Relaxed structures: TiRuO4

In TiRuO4, one Ti atom in 4 was replaced by Cr or In. All runs used one cell of 24 atoms, in which the atoms and the lattice relaxed.

TiRuO4 (Cmmm), spin-polarized, relaxed in r2SCAN:
{"group": "Cmmm", "cell": {"a": 6.495, "b": 6.6, "c": 2.962}, "sites": [["O", "4h", 0.1942, 0, 0.5], ["O", "4i", 0, 0.3008, 0], ["Ru", "2c", 0, 0.5, 0.5], ["Ti", "2a", 0, 0, 0]]}

In substituting for Ti in TiRuO4 (Cmmm), 1 in 4, spin-polarized, relaxed in r2SCAN:
{"group": "Immm", "cell": {"a": 6.523, "b": 6.655, "c": 12.038}, "sites": [["In", "2a", 0, 0, 0], ["O", "4g", 0, 0.3185, 0], ["O", "4h", 0, 0.3092, 0.5], ["O", "8l", 0, 0.2964, 0.2479], ["O", "8m", 0.1937, 0, 0.377], ["O", "8m", 0.2048, 0, 0.1377], ["Ru", "4j", 0, 0.5, 0.128], ["Ru", "4j", 0, 0.5, 0.3698], ["Ti", "2c", 0, 0, 0.5], ["Ti", "4i", 0, 0, 0.2531]]}

In substituting for Ti in TiRuO4 (Cmmm), 1 in 4, spin-polarized, relaxed in PBEsol (doubtful):
{"group": "Immm", "cell": {"a": 6.52, "b": 6.597, "c": 12.005}, "sites": [["In", "2a", 0, 0, 0], ["O", "4g", 0, 0.3279, 0], ["O", "4h", 0, 0.3174, 0.5], ["O", "8l", 0, 0.3006, 0.2492], ["O", "8m", 0.1935, 0, 0.3775], ["O", "8m", 0.2032, 0, 0.1386], ["Ru", "4j", 0, 0.5, 0.1286], ["Ru", "4j", 0, 0.5, 0.3696], ["Ti", "2c", 0, 0, 0.5], ["Ti", "4i", 0, 0, 0.2526]]}
